Computed properties of KRbHfCl6 (F-43m)

This crystal was modelled from Cs2PtCl6 (Fm-3m) by replacing Pt by Hf, then replacing Cs by Rb, then replacing 50% of the Rb by K in an ordered pattern.

How was it computed?
PBE: plane-wave DFT (Quantum ESPRESSO), gave the structure
G0W0@PBE: many-body GW (VASP), at the PBE geometry
SevenNet-0: machine-learned potential, relaxed for itself

Computing times, on virtual CPUs of a shared server
Method | k-points | One run
PBE (Quantum ESPRESSO) | 5×5×5 | 3.8 min on 2 CPUs
r2SCAN (GPAW) | 5×5×5 | not given
HSE06 (VASP) | 3×3×3 | not given
G0W0@PBE (VASP) | 2×2×2 | not given
SevenNet-0 | n/a | under 1 s on 1 CPU
One run is the wall time to compute the 9-atom cell from scratch, at fixed geometry with those k-points, plus any analysis of its bands, orbitals and charges, which differs between methods.

A machine-learned potential finds that this structure, once disturbed, distorts and gains at least 9 meV per atom. The G0W0@PBE gap is rough, as its k-mesh is coarse.

Where are the atoms?
data_KRbHfCl6
_symmetry_space_group_name_H-M 'F-43m'
_symmetry_Int_Tables_number 216
_cell_length_a 10.345
_cell_length_b 10.345
_cell_length_c 10.345
_cell_angle_alpha 90
_cell_angle_beta 90
_cell_angle_gamma 90
loop_
_atom_site_label
_atom_site_fract_x
_atom_site_fract_y
_atom_site_fract_z
Cl1 0 0 0.2384
K1 0.25 0.25 0.75
Rb1 0.25 0.25 0.25
Hf1 0 0 0

What does the calculation predict?
Property | Method and value
Band gap (eV) | PBE gives 4.19, G0W0@PBE gives 6.96
Formation energy (eV/atom) | PBE gives −2.031, SevenNet-0 gives −2.063
Volume per atom (Å³) | PBE gives 30.75, SevenNet-0 gives 30.39
Bulk modulus (GPa) | SevenNet-0 gives 10
Long-wavelength refractive index | PBE gives 1.65
Shear modulus (GPa) | SevenNet-0 gives 4

In PBE the gap is direct; the valence edge is mainly Cl p; the conduction edge is mainly Hf d. Local-orbital PBEsol in the program SIESTA disagrees on the volume per atom, giving 27.28 Å³.

What is known of its stability?
At 0 K, PBE finds it unstable, with imaginary vibration at the zone centre (down to 36i cm⁻¹).